Relaxed structures: CdZn3Se3Te

In CdZn3Se3Te, every Zn atom was replaced by Hg or Pb. Each began in the structure of CdZn3Se3Te, and the atoms and the lattice relaxed within its symmetry.

CdZn3Se3Te (R3m), relaxed in LDA (Quantum ESPRESSO):
{"group": "R3m", "cell": {"a": 8.196, "c": 9.991}, "sites": [["Cd", "3a", 0, 0, 0.011], ["Se", "9b", 0.1746, 0.3492, 0.0859], ["Te", "3a", 0, 0, 0.7402], ["Zn", "9b", 0.0119, 0.5059, 0.997]]}

CdZn3Se3Te (R3m), relaxed in vdW-DF2 (SIESTA):
{"group": "R3m", "cell": {"a": 8.719, "c": 10.652}, "sites": [["Cd", "3a", 0, 0, 0.0098], ["Se", "9b", 0.1739, 0.3478, 0.0857], ["Te", "3a", 0, 0, 0.741], ["Zn", "9b", 0.0113, 0.5056, 0.9974]]}

CdHg3Se3Te (R3m), relaxed in LDA (Quantum ESPRESSO):
{"group": "R3m", "cell": {"a": 8.7, "c": 10.679}, "sites": [["Cd", "3a", 0, 0, 0.0134], ["Hg", "9b", 0.0079, 0.504, 0.9953], ["Se", "9b", 0.1667, 0.3335, 0.082], ["Te", "3a", 0, 0, 0.7547]]}

CdHg3Se3Te (R3m), relaxed in vdW-DF2 (SIESTA):
{"group": "R3m", "cell": {"a": 9.216, "c": 11.377}, "sites": [["Cd", "3a", 0, 0, 0.0204], ["Hg", "9b", 0.0021, 0.501, 0.9922], ["Se", "9b", 0.168, 0.3361, 0.0808], ["Te", "3a", 0, 0, 0.7605]]}

CdPb3Se3Te (R3m), relaxed in LDA (Quantum ESPRESSO):
{"group": "R3m", "cell": {"a": 10.011, "c": 8.161}, "sites": [["Cd", "3a", 0, 0, 0.0051], ["Pb", "9b", 0.0182, 0.5091, 0.0642], ["Se", "9b", 0.0392, 0.5196, 0.7202], ["Te", "3a", 0, 0, 0.6417]]}

CdPb3Se3Te (R3m), relaxed in r2SCAN (our DFT code):
{"group": "R3m", "cell": {"a": 10.211, "c": 8.692}, "sites": [["Cd", "3a", 0, 0, 0], ["Pb", "9b", 0.0208, 0.5104, 0.0523], ["Se", "9b", 0.0417, 0.5208, 0.7284], ["Te", "3a", 0, 0, 0.6579]]}
